Relaxed structures: Al13Os4

One point defect at a time was put into Al13Os4: Al vacancy (site 2 of 7); Al vacancy (site 4 of 7); Os-on-Al antisite (site 5 of 7). The perfect cell has 34 atoms. Its lattice was held, and the atoms relaxed.

A neutral Al vacancy (site 2 of 7) in Al13Os4 (P-1), 34-atom cell, relaxed in PBE:
33
Lattice="0.002 8.4825 0.0006 3.4248 4.2415 -7.025 -8.8595 -2.1227 -0.0322" pbc="T T T"
Al -5.401 4.239 -6.986
Al 3.341 10.604 -7.014
Al -1.145 8.482 -6.439
Al -3.615 6.418 -6.102
Al -3.617 10.545 -6.096
Os 2.684 4.244 -5.577
Al 1.199 6.362 -5.59
Os 2.699 8.485 -5.586
Al 1.157 10.607 -5.623
Al -2.177 4.241 -5.339
Os -1.233 6.465 -4.923
Os -1.239 10.498 -4.913
Al -5.032 4.236 -4.391
Al -5.211 8.486 -4.442
Al 0.329 4.24 -4.145
Al 0.491 8.484 -4.06
Al -2.392 8.48 -3.957
Al -3.067 2.361 -3.028
Al -3.056 6.116 -3.017
Al -5.96 2.121 -2.907
Al -5.894 6.358 -2.873
Al -0.275 2.122 -2.565
Al -0.317 6.359 -2.58
Os -4.196 8.484 -2.19
Os -4.316 4.237 -1.933
Al -6.703 4.234 -1.358
Os 0.652 4.236 -1.385
Os 0.655 8.483 -1.368
Al -6.563 0.003 -1.261
Al -1.943 -0.012 -0.884
Al -1.917 4.252 -0.931
Al -4.311 1.862 -0.505
Al -4.307 6.621 -0.503

A neutral Al vacancy (site 4 of 7) in Al13Os4 (P-1), 34-atom cell, relaxed in PBE:
33
Lattice="0.002 8.4825 0.0006 3.4248 4.2415 -7.025 -8.8595 -2.1227 -0.0322" pbc="T T T"
Al -5.253 4.244 -6.779
Al -0.516 4.273 -6.45
Al -0.59 8.432 -6.424
Al -3.699 6.516 -5.901
Al -3.703 10.447 -5.921
Os 2.561 4.194 -5.722
Os 2.576 8.532 -5.696
Al 1.113 10.598 -5.68
Al 1.231 6.364 -5.527
Os -1.275 2.159 -4.957
Os -1.256 6.309 -4.954
Al -5.235 8.508 -4.406
Al -2.688 4.234 -4.302
Al -2.489 8.473 -4.283
Al 0.479 4.168 -3.974
Al 0.534 8.564 -3.966
Al -5.714 2.584 -3.348
Al -5.639 5.996 -3.303
Al -2.974 2.117 -2.686
Al -2.883 6.335 -2.667
Al -0.198 6.359 -2.616
Al -0.346 2.131 -2.481
Os -4.158 8.442 -2.078
Os -4.189 4.243 -2.007
Al -6.622 -0.024 -1.706
Os -8.017 2.115 -1.375
Al -6.605 4.266 -1.359
Os -8.067 6.367 -1.381
Al -1.756 4.173 -1.08
Al -1.763 8.535 -1.115
Al -5.072 2.056 -0.694
Al -4.983 6.403 -0.631
Al -0.033 6.353 -0.011

A neutral Os-on-Al antisite (site 5 of 7) in Al13Os4 (P-1), 34-atom cell, relaxed in PBE:
34
Lattice="0.002 8.4825 0.0006 3.4248 4.2415 -7.025 -8.8595 -2.1227 -0.0322" pbc="T T T"
Al -5.376 8.477 -7.017
Al -0.535 4.249 -6.471
Al -0.444 8.475 -6.439
Al -3.679 2.25 -5.921
Al -3.678 6.224 -5.911
Os 2.583 4.25 -5.66
Os 2.591 8.474 -5.652
Al 1.178 6.361 -5.553
Al 1.203 10.606 -5.587
Os -1.212 2.158 -4.971
Os -1.221 6.324 -4.953
Al -5.102 4.236 -4.476
Os -2.637 4.234 -4.462
Al -5.081 8.48 -4.477
Al -2.47 8.489 -4.446
Al 0.387 4.251 -3.977
Al 0.426 8.473 -3.989
Al -5.905 2.079 -3.067
Al -5.889 6.398 -3.057
Al -2.945 6.347 -2.764
Al -2.924 2.133 -2.728
Al -0.254 2.112 -2.588
Al -0.292 6.373 -2.536
Os -4.219 -0.002 -2.066
Os -4.189 4.242 -2.046
Al -6.594 4.248 -1.464
Os -8.013 2.118 -1.377
Os -8.043 6.363 -1.385
Al -6.604 -0.011 -1.334
Al -1.738 4.262 -1.157
Al -1.775 8.457 -1.138
Al -4.909 2.152 -0.62
Al -4.864 6.331 -0.618
Al -0.135 2.125 -0.055
